Crystal record: Ta2CuAl (P4/mmm)

Ta2CuAl was derived from Ti2CuAl (P4/mmm; itself made from TiAl by substitution) by replacing Ti by Ta.

Method
The geometry is from PBEsol (420 eV cutoff) under symmetry constraints. Values from the machine-learned potential PET-OMat-S follow a separate relaxation.

Computing times, on virtual CPUs of a shared Intel Xeon (Granite Rapids) server
Method | k-points | One run
PBEsol | 14×14×6 | 46 s on 1 CPU
r2SCAN | 14×14×6 | 59 s on 1 CPU
PET-OMat-S | n/a | under 1 s on 1 CPU
One run is the wall time to compute the 4-atom cell from scratch, at fixed geometry with those k-points, plus any analysis of its bands, orbitals and charges, which differs between methods.

The plasma energy is the unscreened one, from the bands' slopes on the Fermi surface, which was sampled on a fine grid of its own, and not on the k-mesh. It is not the plasmon's energy, which is shifted by transitions between bands. Among metals that have been measured, Drude fits to optical data mostly come within 10% of such values for simple and noble metals. They are up to about 40% lower for transition metals and their compounds, and lower still for strongly correlated ones. The mean over directions is a root mean square, and can be far from the value in any one direction: here the values in the basal plane and along c differ by a factor of up to 1.7. Spin-orbit coupling can matter with Ta: in tests on metals with 5d elements, it lowered the plasma energy by 5% typically and 17% at most. The resistivity is only the part that phonons cause in a perfect, ordered crystal, by the Boltzmann equation with harmonic phonons and no thermal expansion. In tests, half of 39 compounds measured 1.2 to 2 times PBEsol's, in part from their defects. A third measured more, carbides often several times as much, and a few somewhat less. Spin-orbit coupling is left out, and can matter with Ta: in tests with Ta, W, Re, Ir and Pt, leaving it out put the resistivity 4 to 36% low. The mean over directions is the inverse of the mean conductivity, and is near a polycrystal's value.

Structure
The crystal is tetragonal (P4/mmm). Its primitive cell in POSCAR format:
Ta2CuAl
1.0
2.7877 0 0
0 2.7877 0
0 0 7.9518
Al Ta Cu
1 2 1
Direct
0 0 0.5
0.5 0.5 0.2379
0.5 0.5 0.7621
0 0 0

Properties
Property | PBEsol | PET-OMat-S
Formation energy (eV/atom) | −0.064 | −0.079
Volume per atom (Å³) | 15.45 | 15.88
Resistivity from phonons at 300 K (mean over directions), in μΩ cm | 27.6 | n/a
Drude plasma energy (mean over directions), in eV | 4.89 | n/a

It has no band gap in PBEsol, and the states at the Fermi level are mainly Ta d.

Stability
At 0 K, PBEsol finds no imaginary vibration in a supercell of 72 atoms.